Computed properties of Fe4AsP (Imma)

Fe4AsP was built from Fe2As (P4/nmm) by replacing 50% of the As by Sb in an ordered pattern, then replacing Sb by P.

How was it computed?
r2SCAN: meta-GGA DFT, gave the structure
HSE06: hybrid DFT, relaxed for itself

Computing times, on virtual CPUs of a shared AMD EPYC server
Method | k-points | One run
r2SCAN | 6×6×6 | 3 min on 1 CPU
r2SCAN (second run) | 6×6×6 | 1.8 min on 1 CPU
HSE06 | 6×6×6 | 2 min on 16 CPUs
PBEsol+DMFT (w2dynamics) | 8×8×8 | not given
One run is the wall time to compute the 12-atom cell from scratch, at fixed geometry with those k-points, plus any analysis of its bands, orbitals and charges, which differs between methods. DMFT's k-points and times are for primitive cells, which can have fewer atoms, and one run covers its bands and all the iterations of its loop.

r2SCAN tends to overstate a metal's moments. The formation energy's elemental references include orthorhombic P. HSE06 tends to make a metal's bands too wide and its moments too large, so a GGA is often nearer to measurement. Bulk Fe4AsP was computed with parallel spins. At its relaxed geometry under PBEsol, one antiparallel start ends about 15 meV per magnetic atom lower, so the moment, gap and stability given are not the ground state's. That test may not hold for r2SCAN, which finds much larger moments.

Where are the atoms?
The crystal is orthorhombic (Imma). Its primitive cell in POSCAR format:
Fe4AsP
1.0
-3.6457 3.6457 0
-3.6538 -3.6538 0
3.6497 0.004 5.5685
Fe As P
8 2 2
Direct
0 0.9959 0
0.5 0.5041 0
0 0.5041 0
0.5 0.9959 0
0.9059 0.9059 0.3117
0.4173 0.4173 0.3347
0.5827 0.0827 0.6653
0.0941 0.5941 0.6883
0.1207 0.1207 0.7414
0.8793 0.3793 0.2586
0.6311 0.6311 0.7623
0.3689 0.8689 0.2377

What does the calculation predict?
Property | Method and value
Formation energy (eV/atom) | r2SCAN gives −0.059
Spin moment per atom (μB) | r2SCAN gives 1.13, HSE06 gives 2.12
Volume per atom (Å³) | r2SCAN gives 12.36

It has no band gap in r2SCAN, and the states at the Fermi level are mainly Fe d. It has none in HSE06 either. PBEsol in a DFT program disagrees on the formation energy, giving −0.294 eV/atom. The machine-learned potential PET-OMat-S disagrees on the formation energy, giving −0.213 eV/atom. Dynamical mean-field theory (PBEsol+DMFT in w2dynamics; U = 6.6 eV and J = 0.82 eV on Fe d; a static U of 2 eV on As p and 2 eV on P p) describes the paramagnet at 600 K. Such results depend on U and J, and some true Mott insulators stay metals. The paramagnet is a metal whose quasiparticles are damped, so its mass enhancement is rough. It has a mass enhancement of 3.3 and unscreened d moments of up to 2.0 μB.

What is known of its stability?
At 0 K, r2SCAN finds it unstable in this magnetic order, though PBEsol in a DFT program finds no imaginary vibration at the zone centre.